Relaxed structures: InGaZnO4

In InGaZnO4, one Zn atom in 7 was replaced by Be, Zr or Rh. All runs used one cell of 49 atoms, in which the atoms and the lattice relaxed.

Be substituting for Zn in InGaZnO4 (R3m), 1 in 7, relaxed in r2SCAN:
{"group": "R3", "cell": {"a": 8.724, "c": 25.484}, "sites": [["Be", "3a", 0, 0, 0.2883], ["Ga", "3a", 0, 0, 0.8553], ["Ga", "9b", 0.0492, 0.239, 0.5216], ["Ga", "9b", 0.1465, 0.7128, 0.8552], ["In", "3a", 0, 0, 0.0725], ["In", "9b", 0.0484, 0.2383, 0.7365], ["In", "9b", 0.1441, 0.7133, 0.0679], ["O", "3a", 0, 0, 0.1806], ["O", "3a", 0, 0, 0.3552], ["O", "3a", 0, 0, 0.7794], ["O", "3a", 0, 0, 0.9319], ["O", "9b", 0.047, 0.2346, 0.4455], ["O", "9b", 0.0479, 0.2373, 0.0291], ["O", "9b", 0.0513, 0.2409, 0.8569], ["O", "9b", 0.0544, 0.2412, 0.5983], ["O", "9b", 0.137, 0.7141, 0.7782], ["O", "9b", 0.1415, 0.7166, 0.1911], ["O", "9b", 0.1451, 0.7166, 0.3617], ["O", "9b", 0.1695, 0.7079, 0.9331], ["Zn", "9b", 0.0552, 0.2458, 0.9522], ["Zn", "9b", 0.1424, 0.7231, 0.2848]]}

Be substituting for Zn in InGaZnO4 (R3m), 1 in 7, relaxed in PBEsol:
{"group": "R3", "cell": {"a": 8.736, "c": 25.472}, "sites": [["Be", "3a", 0, 0, 0.574], ["Ga", "3a", 0, 0, 0.1411], ["Ga", "9b", 0.0492, 0.239, 0.8074], ["Ga", "9b", 0.1465, 0.7129, 0.141], ["In", "3a", 0, 0, 0.3583], ["In", "9b", 0.0484, 0.2383, 0.0221], ["In", "9b", 0.1441, 0.7133, 0.3535], ["O", "3a", 0, 0, 0.065], ["O", "3a", 0, 0, 0.2178], ["O", "3a", 0, 0, 0.466], ["O", "3a", 0, 0, 0.6408], ["O", "9b", 0.047, 0.2346, 0.7311], ["O", "9b", 0.0479, 0.2372, 0.3147], ["O", "9b", 0.0513, 0.2409, 0.1428], ["O", "9b", 0.0544, 0.2412, 0.8842], ["O", "9b", 0.1368, 0.7141, 0.0638], ["O", "9b", 0.1415, 0.7165, 0.4771], ["O", "9b", 0.1451, 0.7166, 0.6473], ["O", "9b", 0.1696, 0.7079, 0.219], ["Zn", "9b", 0.0551, 0.2458, 0.2379], ["Zn", "9b", 0.1424, 0.7232, 0.5704]]}

Zr substituting for Zn in InGaZnO4 (R3m), 1 in 7, relaxed in r2SCAN:
{"group": "R3", "cell": {"a": 8.816, "c": 26.155}, "sites": [["Ga", "3a", 0, 0, 0.8607], ["Ga", "9b", 0.0493, 0.8073, 0.5304], ["Ga", "9b", 0.1416, 0.4292, 0.8602], ["In", "3a", 0, 0, 0.6483], ["In", "9b", 0.0488, 0.8065, 0.3087], ["In", "9b", 0.1416, 0.4297, 0.6446], ["O", "3a", 0, 0, 0.3531], ["O", "3a", 0, 0, 0.5195], ["O", "3a", 0, 0, 0.784], ["O", "3a", 0, 0, 0.9354], ["O", "9b", 0.0462, 0.8059, 0.1921], ["O", "9b", 0.0466, 0.8068, 0.0182], ["O", "9b", 0.0474, 0.8075, 0.4478], ["O", "9b", 0.05, 0.817, 0.6031], ["O", "9b", 0.1408, 0.4242, 0.3526], ["O", "9b", 0.141, 0.4303, 0.7839], ["O", "9b", 0.143, 0.4269, 0.5245], ["O", "9b", 0.1443, 0.4306, 0.9355], ["Zn", "9b", 0.0412, 0.8135, 0.0936], ["Zn", "9b", 0.1418, 0.4366, 0.4279], ["Zr", "3a", 0, 0, 0.4299]]}

Zr substituting for Zn in InGaZnO4 (R3m), 1 in 7, relaxed in PBEsol:
{"group": "R3", "cell": {"a": 8.827, "c": 26.118}, "sites": [["Ga", "3a", 0, 0, 0.8537], ["Ga", "9b", 0.0458, 0.2376, 0.5208], ["Ga", "9b", 0.1408, 0.7158, 0.8507], ["In", "3a", 0, 0, 0.0657], ["In", "9b", 0.0452, 0.2369, 0.7361], ["In", "9b", 0.1398, 0.7155, 0.0721], ["O", "3a", 0, 0, 0.195], ["O", "3a", 0, 0, 0.361], ["O", "3a", 0, 0, 0.7787], ["O", "3a", 0, 0, 0.9307], ["O", "9b", 0.0444, 0.2363, 0.5973], ["O", "9b", 0.0471, 0.2362, 0.4453], ["O", "9b", 0.0496, 0.2398, 0.8569], ["O", "9b", 0.05, 0.2425, 0.0282], ["O", "9b", 0.1393, 0.713, 0.1892], ["O", "9b", 0.1402, 0.7134, 0.3626], ["O", "9b", 0.1411, 0.7138, 0.9333], ["O", "9b", 0.1503, 0.7168, 0.7776], ["Zn", "9b", 0.039, 0.2305, 0.9529], ["Zn", "9b", 0.147, 0.7084, 0.2872], ["Zr", "3a", 0, 0, 0.2844]]}

Rh substituting for Zn in InGaZnO4 (R3m), 1 in 7, spin-polarized, relaxed in r2SCAN:
{"group": "R3", "cell": {"a": 8.814, "c": 25.665}, "sites": [["Ga", "3a", 0, 0, 0.1403], ["Ga", "9b", 0.0459, 0.2358, 0.8063], ["Ga", "9b", 0.1374, 0.7163, 0.1403], ["In", "3a", 0, 0, 0.355], ["In", "9b", 0.047, 0.2383, 0.024], ["In", "9b", 0.1429, 0.715, 0.3551], ["O", "3a", 0, 0, 0.0645], ["O", "3a", 0, 0, 0.2163], ["O", "3a", 0, 0, 0.4845], ["O", "3a", 0, 0, 0.6455], ["O", "9b", 0.0435, 0.2364, 0.1394], ["O", "9b", 0.0435, 0.2355, 0.8831], ["O", "9b", 0.0455, 0.2372, 0.3153], ["O", "9b", 0.0469, 0.235, 0.7299], ["O", "9b", 0.1258, 0.7199, 0.2163], ["O", "9b", 0.1418, 0.7116, 0.6494], ["O", "9b", 0.1436, 0.7126, 0.4732], ["O", "9b", 0.1467, 0.7126, 0.0656], ["Rh", "3a", 0, 0, 0.5655], ["Zn", "9b", 0.0402, 0.2335, 0.2388], ["Zn", "9b", 0.1444, 0.7105, 0.5727]]}

Rh substituting for Zn in InGaZnO4 (R3m), 1 in 7, spin-polarized, relaxed in PBEsol:
{"group": "R3", "cell": {"a": 8.827, "c": 25.655}, "sites": [["Ga", "3a", 0, 0, 0.1454], ["Ga", "9b", 0.0495, 0.8043, 0.8124], ["Ga", "9b", 0.1432, 0.4307, 0.146], ["In", "3a", 0, 0, 0.9312], ["In", "9b", 0.0482, 0.8095, 0.5976], ["In", "9b", 0.1419, 0.4284, 0.9286], ["O", "3a", 0, 0, 0.069], ["O", "3a", 0, 0, 0.2213], ["O", "3a", 0, 0, 0.6413], ["O", "3a", 0, 0, 0.8006], ["O", "9b", 0.0451, 0.8086, 0.3032], ["O", "9b", 0.0458, 0.8098, 0.4785], ["O", "9b", 0.0459, 0.8135, 0.8871], ["O", "9b", 0.052, 0.7963, 0.7354], ["O", "9b", 0.1407, 0.4298, 0.8124], ["O", "9b", 0.1416, 0.4292, 0.6373], ["O", "9b", 0.1416, 0.4308, 0.0689], ["O", "9b", 0.1455, 0.432, 0.2225], ["Rh", "3a", 0, 0, 0.7205], ["Zn", "9b", 0.0442, 0.8115, 0.3798], ["Zn", "9b", 0.1401, 0.4328, 0.7137]]}
